Relaxed structures: MgZnO2

In MgZnO2, every Mg atom was replaced by Ca or Cd. Each began in the structure of MgZnO2, and the atoms and the lattice relaxed within its symmetry.

MgZnO2 (I41/amd), relaxed in r2SCAN (VASP):
{"group": "I4_1/amd", "origin": 2, "cell": {"a": 4.228, "c": 8.517}, "sites": [["Mg", "4b", 0, 0.25, 0.375], ["O", "8e", 0, 0.25, 0.1296], ["Zn", "4a", 0, 0.25, 0.875]]}

CdZnO2 (I41/amd), unstable to distortion according to a learned potential, relaxed in r2SCAN (VASP):
{"group": "I4_1/amd", "origin": 2, "cell": {"a": 4.58, "c": 8.829}, "sites": [["Cd", "4b", 0, 0.25, 0.375], ["O", "8e", 0, 0.25, 0.1049], ["Zn", "4a", 0, 0.25, 0.875]]}

CdZnO2 (I41/amd), held on the lattice of MgZnO2, relaxed in r2SCAN (VASP):
{"group": "I4_1/amd", "origin": 2, "cell": {"a": 4.228, "c": 8.516}, "sites": [["Cd", "4b", 0, 0.25, 0.375], ["O", "8e", 0, 0.25, 0.1052], ["Zn", "4a", 0, 0.25, 0.875]]}
